Relaxed structures: Ag9Cu

In Ag9Cu, every Cu atom was replaced by Li, Zn, Pt or Au. Each began in the structure of Ag9Cu, and the atoms and the lattice relaxed within its symmetry.

Ag9Cu (Pmmm), relaxed in PBEsol (doubtful: the k-mesh, or the interpolation on it, may be too coarse):
{"group": "Pmmm", "cell": {"a": 2.884, "b": 3.876, "c": 14.482}, "sites": [["Ag", "1h", 0.5, 0.5, 0.5], ["Ag", "2q", 0, 0, 0.1931], ["Ag", "2q", 0, 0, 0.3978], ["Ag", "2t", 0.5, 0.5, 0.0929], ["Ag", "2t", 0.5, 0.5, 0.2958], ["Cu", "1a", 0, 0, 0]]}

Ag9Cu (Pmmm), relaxed in r2SCAN+SOC (doubtful: the k-mesh, or the interpolation on it, may be too coarse):
{"group": "Pmmm", "cell": {"a": 2.948, "b": 3.833, "c": 14.82}, "sites": [["Ag", "1h", 0.5, 0.5, 0.5], ["Ag", "2q", 0, 0, 0.1925], ["Ag", "2q", 0, 0, 0.3975], ["Ag", "2t", 0.5, 0.5, 0.0919], ["Ag", "2t", 0.5, 0.5, 0.2953], ["Cu", "1a", 0, 0, 0]]}

Ag9Cu (Pmmm), relaxed in HSE06 (doubtful: the k-mesh, or the interpolation on it, may be too coarse):
{"group": "Pmmm", "cell": {"a": 2.985, "b": 3.849, "c": 14.991}, "sites": [["Ag", "1h", 0.5, 0.5, 0.5], ["Ag", "2q", 0, 0, 0.1931], ["Ag", "2q", 0, 0, 0.3977], ["Ag", "2t", 0.5, 0.5, 0.0923], ["Ag", "2t", 0.5, 0.5, 0.2956], ["Cu", "1a", 0, 0, 0]]}

Ag9Li (Pmmm), relaxed in r2SCAN+SOC (doubtful: the k-mesh, or the interpolation on it, may be too coarse):
{"group": "Pmmm", "cell": {"a": 2.909, "b": 4.036, "c": 14.513}, "sites": [["Ag", "1h", 0.5, 0.5, 0.5], ["Ag", "2q", 0, 0, 0.1966], ["Ag", "2q", 0, 0, 0.3991], ["Ag", "2t", 0.5, 0.5, 0.0965], ["Ag", "2t", 0.5, 0.5, 0.2981], ["Li", "1a", 0, 0, 0]]}

Ag9Zn (Pmmm), relaxed in PBEsol (doubtful: the k-mesh, or the interpolation on it, may be too coarse):
{"group": "Pmmm", "cell": {"a": 2.864, "b": 3.99, "c": 14.336}, "sites": [["Ag", "1h", 0.5, 0.5, 0.5], ["Ag", "2q", 0, 0, 0.1966], ["Ag", "2q", 0, 0, 0.399], ["Ag", "2t", 0.5, 0.5, 0.0959], ["Ag", "2t", 0.5, 0.5, 0.2981], ["Zn", "1a", 0, 0, 0]]}

Ag9Zn (Pmmm), relaxed in r2SCAN+SOC (doubtful: the k-mesh, or the interpolation on it, may be too coarse):
{"group": "Pmmm", "cell": {"a": 2.891, "b": 4.037, "c": 14.518}, "sites": [["Ag", "1h", 0.5, 0.5, 0.5], ["Ag", "2q", 0, 0, 0.1962], ["Ag", "2q", 0, 0, 0.3989], ["Ag", "2t", 0.5, 0.5, 0.0955], ["Ag", "2t", 0.5, 0.5, 0.2978], ["Zn", "1a", 0, 0, 0]]}

Ag9Zn (Pmmm), relaxed in HSE06 (doubtful: the k-mesh, or the interpolation on it, may be too coarse):
{"group": "Pmmm", "cell": {"a": 2.918, "b": 4.082, "c": 14.621}, "sites": [["Ag", "1h", 0.5, 0.5, 0.5], ["Ag", "2q", 0, 0, 0.1966], ["Ag", "2q", 0, 0, 0.399], ["Ag", "2t", 0.5, 0.5, 0.0959], ["Ag", "2t", 0.5, 0.5, 0.298], ["Zn", "1a", 0, 0, 0]]}

Ag9Pt (Pmmm), relaxed in PBEsol (doubtful: the k-mesh, or the interpolation on it, may be too coarse):
{"group": "Pmmm", "cell": {"a": 2.856, "b": 4.058, "c": 14.174}, "sites": [["Ag", "1h", 0.5, 0.5, 0.5], ["Ag", "2q", 0, 0, 0.1979], ["Ag", "2q", 0, 0, 0.3992], ["Ag", "2t", 0.5, 0.5, 0.0975], ["Ag", "2t", 0.5, 0.5, 0.2986], ["Pt", "1a", 0, 0, 0]]}

Ag9Pt (Pmmm), relaxed in r2SCAN+SOC (doubtful: the k-mesh, or the interpolation on it, may be too coarse):
{"group": "Pmmm", "cell": {"a": 2.879, "b": 4.121, "c": 14.316}, "sites": [["Ag", "1h", 0.5, 0.5, 0.5], ["Ag", "2q", 0, 0, 0.1975], ["Ag", "2q", 0, 0, 0.3991], ["Ag", "2t", 0.5, 0.5, 0.0971], ["Ag", "2t", 0.5, 0.5, 0.2984], ["Pt", "1a", 0, 0, 0]]}

Ag9Pt (Pmmm), relaxed in HSE06 (doubtful: the k-mesh, or the interpolation on it, may be too coarse):
{"group": "Pmmm", "cell": {"a": 2.907, "b": 4.15, "c": 14.391}, "sites": [["Ag", "1h", 0.5, 0.5, 0.5], ["Ag", "2q", 0, 0, 0.1966], ["Ag", "2q", 0, 0, 0.3989], ["Ag", "2t", 0.5, 0.5, 0.0962], ["Ag", "2t", 0.5, 0.5, 0.298], ["Pt", "1a", 0, 0, 0]]}

Ag9Au (Pmmm), relaxed in PBEsol (doubtful: the k-mesh, or the interpolation on it, may be too coarse):
{"group": "Pmmm", "cell": {"a": 2.889, "b": 3.993, "c": 14.471}, "sites": [["Ag", "1h", 0.5, 0.5, 0.5], ["Ag", "2q", 0, 0, 0.2003], ["Ag", "2q", 0, 0, 0.4], ["Ag", "2t", 0.5, 0.5, 0.1007], ["Ag", "2t", 0.5, 0.5, 0.3002], ["Au", "1a", 0, 0, 0]]}

Ag9Au (Pmmm), relaxed in r2SCAN+SOC (doubtful: the k-mesh, or the interpolation on it, may be too coarse):
{"group": "Pmmm", "cell": {"a": 2.918, "b": 4.047, "c": 14.625}, "sites": [["Ag", "1h", 0.5, 0.5, 0.5], ["Ag", "2q", 0, 0, 0.2001], ["Ag", "2q", 0, 0, 0.4], ["Ag", "2t", 0.5, 0.5, 0.1004], ["Ag", "2t", 0.5, 0.5, 0.2999], ["Au", "1a", 0, 0, 0]]}

Ag9Au (Pmmm), relaxed in HSE06 (doubtful: the k-mesh, or the interpolation on it, may be too coarse):
{"group": "Pmmm", "cell": {"a": 2.959, "b": 4.04, "c": 14.823}, "sites": [["Ag", "1h", 0.5, 0.5, 0.5], ["Ag", "2q", 0, 0, 0.1995], ["Ag", "2q", 0, 0, 0.3999], ["Ag", "2t", 0.5, 0.5, 0.0997], ["Ag", "2t", 0.5, 0.5, 0.2996], ["Au", "1a", 0, 0, 0]]}

Ag9Li (Pmmm), held on the lattice of Ag9Cu, relaxed in r2SCAN (doubtful: the k-mesh, or the interpolation on it, may be too coarse):
{"group": "Pmmm", "cell": {"a": 2.952, "b": 3.828, "c": 14.837}, "sites": [["Ag", "1h", 0.5, 0.5, 0.5], ["Ag", "2q", 0, 0, 0.1958], ["Ag", "2q", 0, 0, 0.3988], ["Ag", "2t", 0.5, 0.5, 0.0945], ["Ag", "2t", 0.5, 0.5, 0.2972], ["Li", "1a", 0, 0, 0]]}

Ag9Li (Pmmm), held on the lattice of Ag9Cu, relaxed in PBEsol (doubtful: the k-mesh, or the interpolation on it, may be too coarse):
{"group": "Pmmm", "cell": {"a": 2.883, "b": 3.878, "c": 14.479}, "sites": [["Ag", "1h", 0.5, 0.5, 0.5], ["Ag", "2q", 0, 0, 0.1966], ["Ag", "2q", 0, 0, 0.399], ["Ag", "2t", 0.5, 0.5, 0.0956], ["Ag", "2t", 0.5, 0.5, 0.2978], ["Li", "1a", 0, 0, 0]]}

Ag9Li (Pmmm), held on the lattice of Ag9Cu, relaxed in r2SCAN+SOC (doubtful: the k-mesh, or the interpolation on it, may be too coarse):
{"group": "Pmmm", "cell": {"a": 2.948, "b": 3.831, "c": 14.823}, "sites": [["Ag", "1h", 0.5, 0.5, 0.5], ["Ag", "2q", 0, 0, 0.1959], ["Ag", "2q", 0, 0, 0.3988], ["Ag", "2t", 0.5, 0.5, 0.0946], ["Ag", "2t", 0.5, 0.5, 0.2972], ["Li", "1a", 0, 0, 0]]}

Ag9Li (Pmmm), held on the lattice of Ag9Cu, relaxed in HSE06 (doubtful: the k-mesh, or the interpolation on it, may be too coarse):
{"group": "Pmmm", "cell": {"a": 2.984, "b": 3.85, "c": 14.988}, "sites": [["Ag", "1h", 0.5, 0.5, 0.5], ["Ag", "2q", 0, 0, 0.1964], ["Ag", "2q", 0, 0, 0.399], ["Ag", "2t", 0.5, 0.5, 0.0947], ["Ag", "2t", 0.5, 0.5, 0.2975], ["Li", "1a", 0, 0, 0]]}
